Monoclinic Ir7NiSn2Ge2 from first principles

Ir7NiSn2Ge2 was derived from Co7NiGe4 (C2/m; itself made from Co2Ge by substitution) by replacing Co by Ir, then replacing 50% of the Ge by Sn in an ordered pattern.

Method
Structure relaxed by r2SCAN in our DFT code. Also run on that structure: the hybrid HSE06 (our DFT code) and the hybrid HSEsol (our DFT code). Relaxed separately: the machine-learned potential SevenNet-l3i5.

Computing times, on virtual CPUs of a shared AMD EPYC server
Method | k-points | One run
r2SCAN (our DFT code) | 8×8×8 | 3.1 min on 2 CPUs
r2SCAN (VASP) | 8×8×8 | not given
r2SCAN (our DFT code, second run) | 8×8×8 | 2.4 min on 2 CPUs
HSE06 (our DFT code) | 8×8×8 | 2.9 min on 16 CPUs
HSEsol (our DFT code) | 8×8×8 | 5.5 min on 16 CPUs
SevenNet-l3i5 | n/a | under 1 s on 1 CPU
One run is the wall time to compute the 12-atom cell from scratch, at fixed geometry with those k-points, plus any analysis of its bands, orbitals and charges, which differs between methods.

The properties listed below are for a state with no moment on Ni. HSE06 tends to make a metal's bands too wide and its moments too large, so a GGA is often nearer to measurement. HSEsol tends to make a metal's bands too wide and its moments too large, so a GGA is often nearer to measurement. HSEsol is HSE06's screened hybrid on PBEsol in place of PBE. The density of states is a broadened average over interpolated bands, and can be 20% or more from the value at the Fermi level itself.

Structure
The crystal is monoclinic, Cm (No. 8), with a = 12.629 Å, b = 3.874 Å, c = 8.557 Å, β = 120.2°. Its sites are Ir 2a (0.4273, 0, 0.750), 2a (0.7498, 0, 0.706), 2a (0.9936, 0, 0.004), 2a (0.6007, 0, 0.287), 2a (0.9242, 0, 0.255), 2a (0.2461, 0, 0.216), 2a (0.1000, 0, 0.776); Ni 2a (0.4961, 0, 0.506); Sn 2a (0.8465, 0, 0.492), 2a (0.3413, 0, 0.994); Ge 2a (0.1353, 0, 0.507), 2a (0.6390, 0, 0.007).

Stability
At 0 K, SevenNet-l3i5 finds no imaginary vibration in a supercell of 48 atoms. Its r2SCAN energy of mixing from Ir7NiGe4 and Ir7NiSn4 in the C2/m structure is +5 meV/atom.

Properties
Property | Method and value
Formation energy (eV/atom) | r2SCAN gives −0.041, SevenNet-l3i5 gives −0.077
Volume per atom (Å³) | r2SCAN gives 15.07, SevenNet-l3i5 gives 15.47
Bulk modulus (GPa) | SevenNet-l3i5 gives 216
Density of states within 0.4 eV of E_F (states/eV per atom) | r2SCAN gives 0.63, HSE06 gives 0.42, HSEsol gives 0.43

It has no band gap in r2SCAN, and the states at the Fermi level are mainly Ir d and Ni d. It has none in HSE06 or HSEsol either.